Computed properties of HfCo2PdSi4 (Pm)

The starting structure is that of PdSi (Pnma), with 1/2 of the Pd replaced by Co and 1/4 of the Pd replaced by Hf in one ordered arrangement.

We optimised the atoms and lattice with plane-wave PBE in GPAW, keeping the symmetry. For comparison we relaxed it with the machine-learned potential SevenNet-0 and r2SCAN (VASP).

Computing times, on virtual CPUs of a shared server
Method | k-points | One run
PBE (GPAW) | 7×13×6 | 2.8 min on 8 CPUs
r2SCAN (VASP) | 7×13×6 | not given
SevenNet-0 | n/a | under 1 s on 1 CPU
One run is the wall time to compute the 8-atom cell from scratch, at fixed geometry with those k-points, plus any analysis of its bands, orbitals and charges, which differs between methods.

The density of states is a broadened average over interpolated bands, and can be 20% or more from the value at the Fermi level itself. The properties listed below are for a state with no moment on Co.

The crystal is monoclinic (Pm). Its primitive cell in fractional coordinates:
a, b, c = 6, 2.991, 6.421 Å; α, β, γ = 90°, 103.58°, 90°
Si 0.6894 0 0.0534
Si 0.3773 0.5 0.8416
Si 0.1628 0 0.4969
Si 0.8186 0.5 0.5661
Co 0.5502 0 0.653
Co 0.9607 0.5 0.2576
Pd 0.0295 0 0.8724
Hf 0.4115 0.5 0.2589

At 0 K, SevenNet-0 finds no imaginary vibration in a supercell of 16 atoms.

Property | Method and value
Formation energy (eV/atom) | PBE gives −0.408, SevenNet-0 gives −0.503
Volume per atom (Å³) | PBE gives 14.00, SevenNet-0 gives 13.87, r2SCAN gives 13.60
Bulk modulus (GPa) | SevenNet-0 gives 145
Density of states at E_F (states/eV per atom) | PBE gives 0.45, r2SCAN gives 0.39

It has no band gap in PBE, and the states at the Fermi level are mainly Co d.